Relaxed structures: MgCu4Sn

Biaxial strain was applied to MgCu4Sn in the (001) plane. Positive strain is tensile. The atoms and the rest of the lattice relaxed, so that the only stress is the imposed one.

MgCu4Sn (F-43m), relaxed in SCAN+rVV10 (VASP):
{"group": "F-43m", "cell": {"a": 6.93}, "sites": [["Cu", "16e", 0.1256, 0.1256, 0.3744], ["Mg", "4a", 0, 0, 0], ["Sn", "4d", 0.25, 0.25, 0.75]]}

MgCu4Sn (F-43m), relaxed in r2SCAN+rVV10 (our DFT code):
{"group": "F-43m", "cell": {"a": 6.961}, "sites": [["Cu", "16e", 0.1255, 0.1255, 0.6255], ["Mg", "4a", 0, 0, 0], ["Sn", "4c", 0.25, 0.25, 0.25]]}

MgCu4Sn (F-43m), relaxed in HSEsol (our DFT code):
{"group": "F-43m", "cell": {"a": 6.974}, "sites": [["Cu", "16e", 0.1255, 0.1255, 0.6255], ["Mg", "4a", 0, 0, 0], ["Sn", "4c", 0.25, 0.25, 0.25]]}

MgCu4Sn (F-43m), -2% biaxial strain in the (001) plane, relaxed in r2SCAN (our DFT code):
{"group": "I-4m2", "cell": {"a": 4.843, "c": 7.103}, "sites": [["Cu", "8i", 0, 0.2503, 0.374], ["Mg", "2a", 0, 0, 0], ["Sn", "2d", 0, 0.5, 0.75]]}

MgCu4Sn (F-43m), -2% biaxial strain in the (001) plane, relaxed in PBEsol (our DFT code):
{"group": "I-4m2", "cell": {"a": 4.826, "c": 7.082}, "sites": [["Cu", "8i", 0, 0.2502, 0.3741], ["Mg", "2a", 0, 0, 0], ["Sn", "2d", 0, 0.5, 0.75]]}

MgCu4Sn (F-43m), -2% biaxial strain in the (001) plane, relaxed in r2SCAN+rVV10 (our DFT code):
{"group": "I-4m2", "cell": {"a": 4.824, "c": 7.073}, "sites": [["Cu", "8i", 0, 0.2503, 0.3741], ["Mg", "2a", 0, 0, 0], ["Sn", "2d", 0, 0.5, 0.75]]}

MgCu4Sn (F-43m), -2% biaxial strain in the (001) plane, relaxed in HSE06 (our DFT code):
{"group": "I-4m2", "cell": {"a": 4.893, "c": 7.175}, "sites": [["Cu", "8i", 0, 0.2504, 0.3738], ["Mg", "2a", 0, 0, 0], ["Sn", "2d", 0, 0.5, 0.75]]}

MgCu4Sn (F-43m), -1% biaxial strain in the (001) plane, relaxed in r2SCAN (our DFT code):
{"group": "I-4m2", "cell": {"a": 4.893, "c": 7.045}, "sites": [["Cu", "8i", 0, 0.2506, 0.3742], ["Mg", "2a", 0, 0, 0], ["Sn", "2d", 0, 0.5, 0.75]]}

MgCu4Sn (F-43m), -1% biaxial strain in the (001) plane, relaxed in PBEsol (our DFT code):
{"group": "I-4m2", "cell": {"a": 4.876, "c": 7.023}, "sites": [["Cu", "8i", 0, 0.2505, 0.3743], ["Mg", "2a", 0, 0, 0], ["Sn", "2d", 0, 0.5, 0.75]]}

MgCu4Sn (F-43m), -1% biaxial strain in the (001) plane, relaxed in r2SCAN+rVV10 (our DFT code):
{"group": "I-4m2", "cell": {"a": 4.873, "c": 7.016}, "sites": [["Cu", "8i", 0, 0.2506, 0.3743], ["Mg", "2a", 0, 0, 0], ["Sn", "2d", 0, 0.5, 0.75]]}

MgCu4Sn (F-43m), -1% biaxial strain in the (001) plane, relaxed in HSE06 (our DFT code):
{"group": "I-4m2", "cell": {"a": 4.943, "c": 7.119}, "sites": [["Cu", "8i", 0, 0.2508, 0.3741], ["Mg", "2a", 0, 0, 0], ["Sn", "2d", 0, 0.5, 0.75]]}

MgCu4Sn (F-43m), +1% biaxial strain in the (001) plane, relaxed in r2SCAN (our DFT code):
{"group": "I-4m2", "cell": {"a": 4.992, "c": 6.934}, "sites": [["Cu", "8i", 0, 0.2513, 0.3749], ["Mg", "2a", 0, 0, 0], ["Sn", "2d", 0, 0.5, 0.75]]}

MgCu4Sn (F-43m), +1% biaxial strain in the (001) plane, relaxed in PBEsol (our DFT code):
{"group": "I-4m2", "cell": {"a": 4.974, "c": 6.907}, "sites": [["Cu", "8i", 0, 0.2512, 0.3749], ["Mg", "2a", 0, 0, 0], ["Sn", "2d", 0, 0.5, 0.75]]}

MgCu4Sn (F-43m), +1% biaxial strain in the (001) plane, relaxed in r2SCAN+rVV10 (our DFT code):
{"group": "I-4m2", "cell": {"a": 4.972, "c": 6.906}, "sites": [["Cu", "8i", 0, 0.2513, 0.3749], ["Mg", "2a", 0, 0, 0], ["Sn", "2d", 0, 0.5, 0.75]]}

MgCu4Sn (F-43m), +1% biaxial strain in the (001) plane, relaxed in HSE06 (our DFT code):
{"group": "I-4m2", "cell": {"a": 5.043, "c": 7.001}, "sites": [["Cu", "8i", 0, 0.2516, 0.3748], ["Mg", "2a", 0, 0, 0], ["Sn", "2d", 0, 0.5, 0.75]]}

MgCu4Sn (F-43m), +2% biaxial strain in the (001) plane, relaxed in r2SCAN (our DFT code):
{"group": "I-4m2", "cell": {"a": 5.041, "c": 6.878}, "sites": [["Cu", "8i", 0, 0.2518, 0.3753], ["Mg", "2a", 0, 0, 0], ["Sn", "2d", 0, 0.5, 0.75]]}

MgCu4Sn (F-43m), +2% biaxial strain in the (001) plane, relaxed in PBEsol (our DFT code):
{"group": "I-4m2", "cell": {"a": 5.023, "c": 6.85}, "sites": [["Cu", "8i", 0, 0.2516, 0.3754], ["Mg", "2a", 0, 0, 0], ["Sn", "2d", 0, 0.5, 0.75]]}

MgCu4Sn (F-43m), +2% biaxial strain in the (001) plane, relaxed in LDA (GPAW):
{"group": "I-4m2", "cell": {"a": 4.967, "c": 6.765}, "sites": [["Cu", "8i", 0, 0.2516, 0.3753], ["Mg", "2a", 0, 0, 0], ["Sn", "2d", 0, 0.5, 0.75]]}

MgCu4Sn (F-43m), +2% biaxial strain in the (001) plane, relaxed in SCAN+rVV10 (VASP):
{"group": "I-4m2", "cell": {"a": 4.998, "c": 6.819}, "sites": [["Cu", "8i", 0, 0.2523, 0.6244], ["Mg", "2a", 0, 0, 0], ["Sn", "2c", 0, 0.5, 0.25]]}

MgCu4Sn (F-43m), +2% biaxial strain in the (001) plane, relaxed in r2SCAN+rVV10 (our DFT code):
{"group": "I-4m2", "cell": {"a": 5.021, "c": 6.851}, "sites": [["Cu", "8i", 0, 0.2517, 0.3753], ["Mg", "2a", 0, 0, 0], ["Sn", "2d", 0, 0.5, 0.75]]}

MgCu4Sn (F-43m), +2% biaxial strain in the (001) plane, relaxed in HSE06 (our DFT code):
{"group": "I-4m2", "cell": {"a": 5.092, "c": 6.943}, "sites": [["Cu", "8i", 0, 0.2521, 0.3752], ["Mg", "2a", 0, 0, 0], ["Sn", "2d", 0, 0.5, 0.75]]}

MgCu4Sn (F-43m), +2% biaxial strain in the (001) plane, relaxed in HSEsol (our DFT code):
{"group": "I-4m2", "cell": {"a": 5.03, "c": 6.857}, "sites": [["Cu", "8i", 0, 0.2519, 0.3753], ["Mg", "2a", 0, 0, 0], ["Sn", "2d", 0, 0.5, 0.75]]}

MgCu4Sn (F-43m), +2% biaxial strain in the (001) plane, other dimensions held, relaxed in r2SCAN (our DFT code):
{"group": "I-4m2", "cell": {"a": 5.041, "c": 6.989}, "sites": [["Cu", "8i", 0, 0.2515, 0.3749], ["Mg", "2a", 0, 0, 0], ["Sn", "2d", 0, 0.5, 0.75]]}

MgCu4Sn (F-43m), +2% biaxial strain in the (001) plane, other dimensions held, relaxed in PBEsol (our DFT code):
{"group": "I-4m2", "cell": {"a": 5.023, "c": 6.965}, "sites": [["Cu", "8i", 0, 0.2513, 0.375], ["Mg", "2a", 0, 0, 0], ["Sn", "2d", 0, 0.5, 0.75]]}

MgCu4Sn (F-43m), +2% biaxial strain in the (001) plane, other dimensions held, relaxed in r2SCAN+rVV10 (our DFT code):
{"group": "I-4m2", "cell": {"a": 5.021, "c": 6.961}, "sites": [["Cu", "8i", 0, 0.2514, 0.3749], ["Mg", "2a", 0, 0, 0], ["Sn", "2d", 0, 0.5, 0.75]]}

MgCu4Sn (F-43m), +2% biaxial strain in the (001) plane, other dimensions held, relaxed in HSE06 (our DFT code):
{"group": "I-4m2", "cell": {"a": 5.092, "c": 7.061}, "sites": [["Cu", "8i", 0, 0.2518, 0.3748], ["Mg", "2a", 0, 0, 0], ["Sn", "2d", 0, 0.5, 0.75]]}
